Relaxed structures: YbF3

Films of YbF3 with (010) faces were cut to different thicknesses. Each has the bulk's composition, and bare surfaces. The in-plane lattice was held at the bulk's, and all atoms relaxed.

YbF3 (Pnma), relaxed in PBEsol (our DFT code):
{"group": "Pnma", "cell": {"a": 6.069, "b": 6.759, "c": 4.624}, "sites": [["F", "4c", 0.0315, 0.75, 0.3765], ["F", "8d", 0.1629, 0.5633, 0.8526], ["Yb", "4c", 0.1353, 0.25, 0.0413]]}

YbF3 (Pnma), relaxed in r2SCAN (our DFT code):
{"group": "Pnma", "cell": {"a": 6.173, "b": 6.782, "c": 4.464}, "sites": [["F", "4c", 0.0268, 0.75, 0.3941], ["F", "8d", 0.164, 0.5626, 0.865], ["Yb", "4c", 0.1332, 0.25, 0.0518]]}

YbF3 (Pnma), relaxed in SCAN+rVV10 (VASP):
{"group": "Pnma", "cell": {"a": 6.065, "b": 6.652, "c": 4.356}, "sites": [["F", "4c", 0.0264, 0.75, 0.3976], ["F", "8d", 0.166, 0.562, 0.8677], ["Yb", "4c", 0.131, 0.25, 0.055]]}

The (010) surface of YbF3 (Pnma), 6.8 Å film, relaxed in PBEsol (our DFT code):
16
Lattice="4.622 0 0 0 6.0698 0 0 0 18.9037" pbc="T T F"
F 3.812 0.926 6.538
F 3.121 3.961 6.538
F 1.594 0.281 7.561
F 0.717 3.316 7.561
Yb 2.579 2.241 7.756
Yb 4.355 5.275 7.756
F 3.834 0.947 9.103
F 3.099 3.982 9.103
F 1.523 2.088 9.8
F 0.788 5.123 9.8
Yb 0.268 0.794 11.148
Yb 2.043 3.829 11.148
F 3.905 2.754 11.342
F 3.028 5.789 11.342
F 1.501 2.109 12.365
F 0.81 5.143 12.365

The (010) surface of YbF3 (Pnma), 6.8 Å film, relaxed in r2SCAN (our DFT code):
16
Lattice="4.4629 0 0 0 6.1742 0 0 0 18.9037" pbc="T T F"
F 3.771 0.971 6.513
F 2.924 4.058 6.513
F 1.665 0.196 7.635
F 0.567 3.284 7.635
Yb 2.537 2.294 7.747
Yb 4.157 5.381 7.747
F 3.793 0.999 9.084
F 2.902 4.086 9.084
F 1.561 2.088 9.819
F 0.67 5.175 9.819
Yb 0.306 0.793 11.156
Yb 1.926 3.88 11.156
F 3.896 2.891 11.268
F 2.798 5.978 11.268
F 1.539 2.116 12.391
F 0.692 5.203 12.391

The (010) surface of YbF3 (Pnma), 6.8 Å film, relaxed in HSE06 (our DFT code):
16
Lattice="4.7898 0 0 0 6.0868 0 0 0 18.9037" pbc="T T F"
F 3.874 0.881 6.567
F 3.311 3.924 6.567
F 1.536 0.363 7.486
F 0.859 3.406 7.486
Yb 2.641 2.231 7.754
Yb 4.544 5.274 7.754
F 3.907 0.902 9.119
F 3.277 3.946 9.119
F 1.513 2.141 9.784
F 0.882 5.184 9.784
Yb 0.246 0.812 11.15
Yb 2.149 3.856 11.15
F 3.931 2.681 11.418
F 3.254 5.724 11.418
F 1.479 2.163 12.336
F 0.916 5.206 12.336

The (010) surface of YbF3 (Pnma), 10.1 Å film, relaxed in PBEsol (our DFT code):
24
Lattice="4.622 0 0 0 6.0698 0 0 0 22.2833" pbc="T T F"
F 3.802 0.9 6.522
F 3.132 3.935 6.522
F 1.606 0.256 7.59
F 0.705 3.291 7.59
Yb 2.579 2.227 7.755
Yb 4.355 5.262 7.755
F 3.902 0.988 9.055
F 3.031 4.023 9.055
F 1.608 2.063 9.854
F 0.703 5.098 9.854
Yb 0.204 0.818 11.142
F 4.048 2.838 11.142
Yb 2.107 3.853 11.142
F 2.885 5.873 11.142
F 1.608 2.063 12.429
F 0.703 5.098 12.429
F 3.902 0.988 13.229
F 3.031 4.023 13.229
Yb 2.579 2.227 14.528
Yb 4.355 5.262 14.528
F 1.606 0.256 14.693
F 0.705 3.291 14.693
F 3.802 0.9 15.761
F 3.132 3.935 15.761

The (010) surface of YbF3 (Pnma), 10.1 Å film, relaxed in r2SCAN (our DFT code):
24
Lattice="4.4629 0 0 0 6.1742 0 0 0 22.2833" pbc="T T F"
F 3.763 0.958 6.499
F 2.932 4.045 6.499
F 1.667 0.187 7.644
F 0.564 3.274 7.644
Yb 2.535 2.285 7.742
Yb 4.16 5.372 7.742
F 3.824 1.018 9.05
F 2.87 4.105 9.05
F 1.621 2.085 9.853
F 0.61 5.172 9.853
Yb 0.245 0.821 11.142
F 3.995 2.922 11.142
Yb 1.986 3.908 11.142
F 2.699 6.009 11.142
F 1.621 2.085 12.43
F 0.61 5.172 12.43
F 3.824 1.018 13.234
F 2.87 4.105 13.234
Yb 2.535 2.285 14.541
Yb 4.16 5.372 14.541
F 1.667 0.187 14.639
F 0.564 3.274 14.639
F 3.763 0.958 15.784
F 2.932 4.045 15.784

The (010) surface of YbF3 (Pnma), 13.5 Å film, relaxed in PBEsol (our DFT code):
32
Lattice="4.622 0 0 0 6.0698 0 0 0 25.6629" pbc="T T F"
F 3.803 0.92 6.526
F 3.13 3.955 6.526
F 1.604 0.276 7.582
F 0.707 3.311 7.582
Yb 2.576 2.245 7.756
Yb 4.357 5.279 7.756
F 3.892 0.999 9.061
F 3.041 4.034 9.061
F 1.597 2.083 9.843
F 0.714 5.118 9.843
Yb 0.199 0.827 11.145
Yb 2.113 3.862 11.145
F 4.049 2.848 11.16
F 2.884 5.883 11.16
F 1.644 2.041 12.39
F 0.667 5.076 12.39
F 3.955 0.993 13.273
F 2.978 4.028 13.273
F 1.738 0.186 14.503
Yb 2.51 2.208 14.518
F 0.573 3.221 14.503
Yb 4.424 5.243 14.518
F 3.908 0.952 15.82
F 3.025 3.987 15.82
F 1.581 2.036 16.602
F 0.73 5.07 16.602
Yb 0.265 0.79 17.907
Yb 2.046 3.825 17.907
F 3.915 2.759 18.081
F 3.018 5.794 18.081
F 1.492 2.115 19.137
F 0.819 5.15 19.137

The (010) surface of YbF3 (Pnma), 13.5 Å film, relaxed in HSE06 (our DFT code):
32
Lattice="4.7898 0 0 0 6.0868 0 0 0 25.6629" pbc="T T F"
F 3.856 0.86 6.551
F 3.328 3.903 6.551
F 1.544 0.35 7.517
F 0.851 3.394 7.517
Yb 2.642 2.225 7.755
Yb 4.542 5.268 7.755
F 3.971 0.961 9.071
F 3.213 4.005 9.071
F 1.593 2.115 9.838
F 0.802 5.159 9.838
Yb 0.166 0.821 11.152
F 4.111 2.791 11.178
Yb 2.229 3.864 11.152
F 3.073 5.834 11.178
F 1.672 2.056 12.379
F 0.723 5.1 12.379
F 4.067 0.987 13.284
F 3.118 4.03 13.284
F 1.716 0.252 14.485
Yb 2.561 2.223 14.511
F 0.679 3.296 14.485
Yb 4.623 5.266 14.511
F 3.987 0.928 15.825
F 3.197 3.971 15.825
F 1.576 2.082 16.592
F 0.819 5.125 16.592
Yb 0.247 0.818 17.908
Yb 2.148 3.862 17.908
F 3.939 2.693 18.146
F 3.246 5.737 18.146
F 1.461 2.184 19.112
F 0.933 5.227 19.112

The (010) surface of YbF3 (Pnma), 16.9 Å film, relaxed in PBEsol (our DFT code):
40
Lattice="4.622 0 0 0 6.0698 0 0 0 29.0425" pbc="T T F"
F 3.802 0.907 6.525
F 3.131 3.942 6.525
F 1.604 0.264 7.582
F 0.707 3.299 7.582
Yb 2.576 2.232 7.756
Yb 4.357 5.267 7.756
F 3.894 0.989 9.058
F 3.039 4.024 9.058
F 1.599 2.071 9.844
F 0.712 5.106 9.844
Yb 0.197 0.817 11.145
Yb 2.114 3.852 11.145
F 4.05 2.838 11.153
F 2.884 5.873 11.153
F 1.637 2.035 12.395
F 0.674 5.07 12.395
F 3.946 0.982 13.261
F 2.987 4.017 13.261
F 1.74 0.182 14.521
Yb 2.505 2.205 14.521
F 0.571 3.217 14.521
Yb 4.428 5.24 14.521
F 3.946 0.982 15.781
F 2.987 4.017 15.781
F 1.637 2.035 16.648
F 0.674 5.07 16.648
Yb 0.197 0.817 17.898
F 4.05 2.838 17.89
Yb 2.114 3.852 17.898
F 2.884 5.873 17.89
F 1.599 2.071 19.199
F 0.712 5.106 19.199
F 3.894 0.989 19.985
F 3.039 4.024 19.985
Yb 2.576 2.232 21.287
Yb 4.357 5.267 21.287
F 1.604 0.264 21.461
F 0.707 3.299 21.461
F 3.802 0.907 22.518
F 3.131 3.942 22.518

The (010) surface of YbF3 (Pnma), 16.9 Å film, relaxed in SCAN+rVV10 (VASP):
40
Lattice="4.3532 0 0 0 6.0663 0 0 0 29.0425" pbc="T T F"
F 3.679 0.955 6.613
F 2.851 3.989 6.613
F 1.642 0.17 7.762
Yb 2.492 2.267 7.843
F 0.535 3.203 7.762
Yb 4.037 5.3 7.843
F 3.734 1.003 9.134
F 2.796 4.037 9.134
F 1.583 2.041 9.917
F 0.594 5.075 9.917
Yb 0.247 0.793 11.19
F 3.906 2.871 11.198
Yb 1.93 3.826 11.19
F 2.624 5.904 11.198
F 1.605 2.023 12.438
F 0.572 5.056 12.438
F 3.782 1.004 13.271
F 2.748 4.037 13.271
F 1.732 0.155 14.521
Yb 2.419 2.235 14.521
F 0.444 3.189 14.521
Yb 4.111 5.268 14.521
F 3.782 1.004 15.772
F 2.748 4.037 15.772
F 1.605 2.023 16.604
F 0.572 5.056 16.604
F 3.906 2.871 17.844
F 2.624 5.904 17.844
Yb 0.247 0.793 17.853
Yb 1.93 3.826 17.853
F 1.583 2.041 19.125
F 0.594 5.075 19.125
F 3.734 1.003 19.908
F 2.796 4.037 19.908
Yb 2.492 2.267 21.199
Yb 4.037 5.3 21.199
F 1.642 0.17 21.28
F 0.535 3.203 21.28
F 3.679 0.955 22.429
F 2.851 3.989 22.429
